Relaxed structures: CuCrS2

In CuCrS2, one Cr atom in 7 was replaced by Mn, Ni or Sn. All runs used one cell of 28 atoms, in which the atoms and the lattice relaxed.

Mn substituting for Cr in CuCrS2 (R3m), 1 in 7, spin-polarized, relaxed in r2SCAN:
{"group": "R3", "cell": {"a": 9.328, "c": 18.321}, "sites": [["Cr", "9b", 0.0463, 0.2367, 0.8102], ["Cr", "9b", 0.1429, 0.7141, 0.1431], ["Cu", "3a", 0, 0, 0.9999], ["Cu", "9b", 0.043, 0.2358, 0.6632], ["Cu", "9b", 0.145, 0.7149, 0.997], ["Mn", "3a", 0, 0, 0.1453], ["S", "3a", 0, 0, 0.3974], ["S", "3a", 0, 0, 0.8786], ["S", "9b", 0.0473, 0.2373, 0.5437], ["S", "9b", 0.0482, 0.2421, 0.0621], ["S", "9b", 0.1382, 0.7157, 0.8781], ["S", "9b", 0.1426, 0.7134, 0.3975]]}

Mn substituting for Cr in CuCrS2 (R3m), 1 in 7, spin-polarized, relaxed in PBEsol:
{"group": "R3", "cell": {"a": 9.088, "c": 18.157}, "sites": [["Cr", "9b", 0.0487, 0.2399, 0.8095], ["Cr", "9b", 0.1423, 0.7159, 0.1435], ["Cu", "3a", 0, 0, 0.9967], ["Cu", "9b", 0.048, 0.2381, 0.664], ["Cu", "9b", 0.1459, 0.7128, 0.9968], ["Mn", "3a", 0, 0, 0.1409], ["S", "3a", 0, 0, 0.3996], ["S", "3a", 0, 0, 0.8769], ["S", "9b", 0.0483, 0.2389, 0.5443], ["S", "9b", 0.0483, 0.2372, 0.0645], ["S", "9b", 0.1425, 0.7148, 0.3977], ["S", "9b", 0.1468, 0.7142, 0.877]]}

Mn substituting for Cr in CuCrS2 (R3m), 1 in 7, spin-polarized, relaxed in r2SCAN+rVV10:
{"group": "R3", "cell": {"a": 9.279, "c": 18.284}, "sites": [["Cr", "9b", 0.0476, 0.8097, 0.5237], ["Cr", "9b", 0.1428, 0.4298, 0.8565], ["Cu", "3a", 0, 0, 0.0003], ["Cu", "9b", 0.0478, 0.8115, 0.6697], ["Cu", "9b", 0.1411, 0.4311, 0.0035], ["Mn", "3a", 0, 0, 0.8548], ["S", "3a", 0, 0, 0.1212], ["S", "3a", 0, 0, 0.6026], ["S", "9b", 0.0467, 0.8093, 0.2693], ["S", "9b", 0.049, 0.8051, 0.7884], ["S", "9b", 0.1395, 0.4247, 0.6046], ["S", "9b", 0.1435, 0.4294, 0.1227]]}

Ni substituting for Cr in CuCrS2 (R3m), 1 in 7, spin-polarized, relaxed in r2SCAN:
{"group": "R3", "cell": {"a": 9.296, "c": 18.236}, "sites": [["Cr", "9b", 0.0473, 0.2378, 0.8107], ["Cr", "9b", 0.1428, 0.7157, 0.143], ["Cu", "3a", 0, 0, 0.0023], ["Cu", "9b", 0.0443, 0.2377, 0.664], ["Cu", "9b", 0.1461, 0.7162, 0.9962], ["Ni", "3a", 0, 0, 0.1452], ["S", "3a", 0, 0, 0.3969], ["S", "3a", 0, 0, 0.8798], ["S", "9b", 0.0481, 0.2374, 0.5441], ["S", "9b", 0.0484, 0.2422, 0.0623], ["S", "9b", 0.142, 0.713, 0.3969], ["S", "9b", 0.1436, 0.7141, 0.8767]]}

Ni substituting for Cr in CuCrS2 (R3m), 1 in 7, spin-polarized, relaxed in PBEsol (doubtful):
{"group": "R3", "cell": {"a": 9.169, "c": 17.883}, "sites": [["Cr", "9b", 0.0497, 0.2392, 0.2387], ["Cr", "9b", 0.1415, 0.7158, 0.5711], ["Cu", "3a", 0, 0, 0.4321], ["Cu", "9b", 0.0433, 0.2378, 0.0931], ["Cu", "9b", 0.1463, 0.7152, 0.4254], ["Ni", "3a", 0, 0, 0.5763], ["S", "3a", 0, 0, 0.3079], ["S", "3a", 0, 0, 0.827], ["S", "9b", 0.0473, 0.2379, 0.9717], ["S", "9b", 0.049, 0.2423, 0.4913], ["S", "9b", 0.1413, 0.7119, 0.8257], ["S", "9b", 0.1435, 0.714, 0.3041]]}

Ni substituting for Cr in CuCrS2 (R3m), 1 in 7, spin-polarized, relaxed in r2SCAN+rVV10:
{"group": "R3", "cell": {"a": 9.245, "c": 18.215}, "sites": [["Cr", "9b", 0.0493, 0.8095, 0.3808], ["Cr", "9b", 0.1426, 0.4287, 0.7132], ["Cu", "3a", 0, 0, 0.8554], ["Cu", "9b", 0.049, 0.813, 0.5276], ["Cu", "9b", 0.1404, 0.4293, 0.8599], ["Ni", "3a", 0, 0, 0.7124], ["S", "3a", 0, 0, 0.4602], ["S", "3a", 0, 0, 0.9773], ["S", "9b", 0.0464, 0.8087, 0.1269], ["S", "9b", 0.0474, 0.8107, 0.6468], ["S", "9b", 0.1398, 0.4248, 0.4616], ["S", "9b", 0.1442, 0.4292, 0.9795]]}

Sn substituting for Cr in CuCrS2 (R3m), 1 in 7, spin-polarized, relaxed in r2SCAN:
{"group": "R3", "cell": {"a": 9.454, "c": 18.29}, "sites": [["Cr", "9b", 0.0455, 0.8121, 0.525], ["Cr", "9b", 0.144, 0.4346, 0.8571], ["Cu", "3a", 0, 0, 0.9962], ["Cu", "9b", 0.0441, 0.8072, 0.6686], ["Cu", "9b", 0.1426, 0.4383, 0.0046], ["S", "3a", 0, 0, 0.1205], ["S", "3a", 0, 0, 0.6041], ["S", "9b", 0.0438, 0.8094, 0.2691], ["S", "9b", 0.0519, 0.7865, 0.7869], ["S", "9b", 0.1294, 0.4143, 0.6065], ["S", "9b", 0.1427, 0.4311, 0.1244], ["Sn", "3a", 0, 0, 0.8466]]}

Sn substituting for Cr in CuCrS2 (R3m), 1 in 7, spin-polarized, relaxed in PBEsol:
{"group": "R3", "cell": {"a": 9.324, "c": 18.019}, "sites": [["Cr", "9b", 0.0456, 0.8128, 0.5257], ["Cr", "9b", 0.1443, 0.4352, 0.8575], ["Cu", "3a", 0, 0, 0.9955], ["Cu", "9b", 0.0432, 0.8065, 0.6684], ["Cu", "9b", 0.1451, 0.4392, 0.0042], ["S", "3a", 0, 0, 0.1207], ["S", "3a", 0, 0, 0.6045], ["S", "9b", 0.044, 0.8095, 0.269], ["S", "9b", 0.0528, 0.7824, 0.7873], ["S", "9b", 0.1296, 0.415, 0.606], ["S", "9b", 0.1426, 0.431, 0.125], ["Sn", "3a", 0, 0, 0.8446]]}

Sn substituting for Cr in CuCrS2 (R3m), 1 in 7, spin-polarized, relaxed in r2SCAN+rVV10:
{"group": "R3", "cell": {"a": 9.406, "c": 18.247}, "sites": [["Cr", "9b", 0.0427, 0.232, 0.8095], ["Cr", "9b", 0.1454, 0.7122, 0.1415], ["Cu", "3a", 0, 0, 0.0039], ["Cu", "9b", 0.0379, 0.228, 0.662], ["Cu", "9b", 0.1409, 0.7102, 0.998], ["S", "3a", 0, 0, 0.3957], ["S", "3a", 0, 0, 0.8798], ["S", "9b", 0.0449, 0.2356, 0.5424], ["S", "9b", 0.0483, 0.2522, 0.0601], ["S", "9b", 0.1195, 0.7187, 0.88], ["S", "9b", 0.1425, 0.7103, 0.3974], ["Sn", "3a", 0, 0, 0.1535]]}
